Crystal record: Ba2ClF3 (Pn-3m)

Ba2ClF3 was derived from BaF2 (Fm-3m) by replacing 25% of the F by Cl in an ordered pattern.

Structure relaxed by PBEsol in the program VASP. Also run on that structure: the hybrid PBE0@PBE (GPAW). Relaxed separately: the machine-learned potential PET-OMAD-S and LDA (Quantum ESPRESSO).

Computing times, on virtual CPUs of a shared Intel Xeon server
Method | k-points | One run
PBEsol (VASP) | 4×4×4 | not given
LDA (Quantum ESPRESSO) | 4×4×4 | 1.9 min on 2 CPUs
PBE0@PBE (GPAW) | 2×2×2 | not given
PET-OMAD-S | n/a | under 1 s on 1 CPU
One run is the wall time to compute the 12-atom cell from scratch, at fixed geometry with those k-points, plus any analysis of its bands, orbitals and charges, which differs between methods.

A machine-learned potential finds that this structure, once disturbed, distorts and gains at least 71 meV per atom.

The crystal is cubic (Pn-3m). Its primitive cell in extended XYZ format, in Å:
12
Lattice="0 0 -6.5086 0 6.5086 0 6.5086 0 0" pbc="T T T"
Cl 1.627 1.627 -4.881
Cl 4.881 4.881 -1.627
F 4.881 4.881 -4.881
F 4.881 1.627 -1.627
F 1.627 4.881 -1.627
F 1.627 1.627 -1.627
F 1.627 4.881 -4.881
F 4.881 1.627 -4.881
Ba 0 0 0
Ba 3.254 3.254 0
Ba 3.254 0 -3.254
Ba 0 3.254 -3.254

Ba has 2 Cl at 2.82 and 6 F at 2.82 Å.

Property | Method and value
Band gap (eV) | PBEsol gives 5.97, PBE0@PBE gives 8.39, LDA gives 5.72
Formation energy (eV/atom) | PBEsol gives −3.431, LDA gives −3.572
Volume per atom (Å³) | PBEsol gives 22.98, PET-OMAD-S gives 23.36, LDA gives 22.28
Bulk modulus (GPa) | LDA gives 54
Harmonic-mean electron mass (m_e) | PBEsol gives 0.490, LDA gives 0.480
Shear modulus (GPa) | LDA gives 6

In PBEsol the gap is nearly direct in this ordered cell; the valence edge is mainly Cl p and F p.

At 0 K, PBEsol finds it unstable, with imaginary vibration at the zone centre (down to 55i cm⁻¹).